Relaxed structures: ErCoC

A uniaxial stress strained ErCoC along [100]. Positive strain is tensile. The atoms and the rest of the lattice relaxed, so that the only stress is the imposed one.

ErCoC (P42/mmc), spin-polarized, relaxed in PBEsol:
{"group": "P4_2/mmc", "cell": {"a": 3.579, "c": 6.676}, "sites": [["C", "2c", 0, 0.5, 0], ["Co", "2b", 0.5, 0.5, 0], ["Er", "2e", 0, 0, 0.25]]}

ErCoC (P42/mmc), spin-polarized, relaxed in r2SCAN (doubtful):
{"group": "P4_2/mmc", "cell": {"a": 3.612, "c": 6.737}, "sites": [["C", "2c", 0, 0.5, 0], ["Co", "2b", 0.5, 0.5, 0], ["Er", "2e", 0, 0, 0.25]]}

ErCoC (P42/mmc), -1.6% uniaxial strain along [100], spin-polarized, relaxed in PBEsol:
{"group": "Pmmm", "cell": {"a": 3.522, "b": 3.582, "c": 6.72}, "sites": [["C", "1d", 0.5, 0, 0.5], ["C", "1e", 0, 0.5, 0], ["Co", "1f", 0.5, 0.5, 0], ["Co", "1h", 0.5, 0.5, 0.5], ["Er", "2q", 0, 0, 0.2492]]}

ErCoC (P42/mmc), -1.6% uniaxial strain along [100], spin-polarized, relaxed in r2SCAN (doubtful: the cells may be in different spin or electronic states, so their differences needn't come from the stated change):
{"group": "Pmmm", "cell": {"a": 3.555, "b": 3.617, "c": 6.788}, "sites": [["C", "1d", 0.5, 0, 0.5], ["C", "1e", 0, 0.5, 0], ["Co", "1f", 0.5, 0.5, 0], ["Co", "1h", 0.5, 0.5, 0.5], ["Er", "2q", 0, 0, 0.2488]]}

ErCoC (P42/mmc), -0.8% uniaxial strain along [100], spin-polarized, relaxed in PBEsol:
{"group": "Pmmm", "cell": {"a": 3.551, "b": 3.581, "c": 6.697}, "sites": [["C", "1d", 0.5, 0, 0.5], ["C", "1e", 0, 0.5, 0], ["Co", "1f", 0.5, 0.5, 0], ["Co", "1h", 0.5, 0.5, 0.5], ["Er", "2q", 0, 0, 0.2496]]}

ErCoC (P42/mmc), -0.8% uniaxial strain along [100], spin-polarized, relaxed in r2SCAN (doubtful):
{"group": "Pmmm", "cell": {"a": 3.583, "b": 3.614, "c": 6.768}, "sites": [["C", "1d", 0.5, 0, 0.5], ["C", "1e", 0, 0.5, 0], ["Co", "1f", 0.5, 0.5, 0], ["Co", "1h", 0.5, 0.5, 0.5], ["Er", "2q", 0, 0, 0.2493]]}

ErCoC (P42/mmc), +0.8% uniaxial strain along [100], spin-polarized, relaxed in PBEsol:
{"group": "Pmmm", "cell": {"a": 3.577, "b": 3.608, "c": 6.655}, "sites": [["C", "1b", 0.5, 0, 0], ["C", "1g", 0, 0.5, 0.5], ["Co", "1f", 0.5, 0.5, 0], ["Co", "1h", 0.5, 0.5, 0.5], ["Er", "2q", 0, 0, 0.2504]]}

ErCoC (P42/mmc), +0.8% uniaxial strain along [100], spin-polarized, relaxed in r2SCAN (doubtful):
{"group": "Pmmm", "cell": {"a": 3.604, "b": 3.641, "c": 6.756}, "sites": [["C", "1b", 0.5, 0, 0], ["C", "1g", 0, 0.5, 0.5], ["Co", "1f", 0.5, 0.5, 0], ["Co", "1h", 0.5, 0.5, 0.5], ["Er", "2q", 0, 0, 0.2505]]}

ErCoC (P42/mmc), +1.6% uniaxial strain along [100], spin-polarized, relaxed in PBEsol:
{"group": "Pmmm", "cell": {"a": 3.575, "b": 3.637, "c": 6.636}, "sites": [["C", "1b", 0.5, 0, 0], ["C", "1g", 0, 0.5, 0.5], ["Co", "1f", 0.5, 0.5, 0], ["Co", "1h", 0.5, 0.5, 0.5], ["Er", "2q", 0, 0, 0.2508]]}

ErCoC (P42/mmc), +1.6% uniaxial strain along [100], spin-polarized, relaxed in r2SCAN (doubtful):
{"group": "Pmmm", "cell": {"a": 3.599, "b": 3.67, "c": 6.742}, "sites": [["C", "1b", 0.5, 0, 0], ["C", "1g", 0, 0.5, 0.5], ["Co", "1f", 0.5, 0.5, 0], ["Co", "1h", 0.5, 0.5, 0.5], ["Er", "2q", 0, 0, 0.2508]]}

ErCoC (P42/mmc), +1.6% uniaxial strain along [100], other dimensions held, spin-polarized, relaxed in PBEsol:
{"group": "Pmmm", "cell": {"a": 3.579, "b": 3.637, "c": 6.676}, "sites": [["C", "1b", 0.5, 0, 0], ["C", "1g", 0, 0.5, 0.5], ["Co", "1f", 0.5, 0.5, 0], ["Co", "1h", 0.5, 0.5, 0.5], ["Er", "2q", 0, 0, 0.2507]]}

ErCoC (P42/mmc), +1.6% uniaxial strain along [100], other dimensions held, spin-polarized, relaxed in r2SCAN (doubtful):
{"group": "Pmmm", "cell": {"a": 3.612, "b": 3.67, "c": 6.737}, "sites": [["C", "1b", 0.5, 0, 0], ["C", "1g", 0, 0.5, 0.5], ["Co", "1f", 0.5, 0.5, 0], ["Co", "1h", 0.5, 0.5, 0.5], ["Er", "2q", 0, 0, 0.2506]]}
